Relaxed structures: Cu5Si

In Cu5Si, every Cu atom was replaced by Zn, Ag or Au. Each began in the structure of Cu5Si, and the atoms and the lattice relaxed within its symmetry.

Cu5Si (P-62m), relaxed in PBEsol (our DFT code):
{"group": "P-62m", "cell": {"a": 4.384, "c": 4.117}, "sites": [["Cu", "2c", "1/3", "2/3", 0], ["Cu", "3g", 0, 0.3275, 0.5], ["Si", "1a", 0, 0, 0]]}

Cu5Si (P-62m), relaxed in SOGGA11 (VASP):
{"group": "P-62m", "cell": {"a": 4.557, "c": 4.28}, "sites": [["Cu", "2c", "1/3", "2/3", 0], ["Cu", "3g", 0, 0.3276, 0.5], ["Si", "1a", 0, 0, 0]]}

Zn5Si (P-62m), unstable to distortion according to a learned potential, relaxed in SOGGA11 (VASP):
{"group": "P-62m", "cell": {"a": 4.741, "c": 5.128}, "sites": [["Si", "1a", 0, 0, 0], ["Zn", "2c", "1/3", "2/3", 0], ["Zn", "3g", 0, 0.3328, 0.5]]}

Zn5Si (P-62m), unstable to distortion according to a learned potential, relaxed in r2SCAN (our DFT code):
{"group": "P-62m", "cell": {"a": 4.564, "c": 4.949}, "sites": [["Si", "1a", 0, 0, 0], ["Zn", "2c", "1/3", "2/3", 0], ["Zn", "3g", 0, 0.3326, 0.5]]}

Ag5Si (P-62m), relaxed in SOGGA11 (VASP):
{"group": "P-62m", "cell": {"a": 5.117, "c": 4.79}, "sites": [["Ag", "2c", "1/3", "2/3", 0], ["Ag", "3g", 0, 0.3257, 0.5], ["Si", "1a", 0, 0, 0]]}

Au5Si (P-62m), unstable to distortion according to a learned potential, relaxed in SOGGA11 (VASP):
{"group": "P-62m", "cell": {"a": 4.981, "c": 4.797}, "sites": [["Au", "2c", "1/3", "2/3", 0], ["Au", "3g", 0, 0.3287, 0.5], ["Si", "1a", 0, 0, 0]]}

Zn5Si (P-62m), held on the lattice of Cu5Si, relaxed in PBEsol (our DFT code):
{"group": "P-62m", "cell": {"a": 4.384, "c": 4.117}, "sites": [["Si", "1a", 0, 0, 0], ["Zn", "2c", "1/3", "2/3", 0], ["Zn", "3g", 0, 0.3355, 0.5]]}

Zn5Si (P-62m), held on the lattice of Cu5Si, relaxed in SOGGA11 (VASP):
{"group": "P-62m", "cell": {"a": 4.557, "c": 4.28}, "sites": [["Si", "1a", 0, 0, 0], ["Zn", "2c", "1/3", "2/3", 0], ["Zn", "3g", 0, 0.3357, 0.5]]}

Zn5Si (P-62m), held on the lattice of Cu5Si, relaxed in r2SCAN (our DFT code):
{"group": "P-62m", "cell": {"a": 4.395, "c": 4.132}, "sites": [["Si", "1a", 0, 0, 0], ["Zn", "2c", "1/3", "2/3", 0], ["Zn", "3g", 0, 0.3344, 0.5]]}
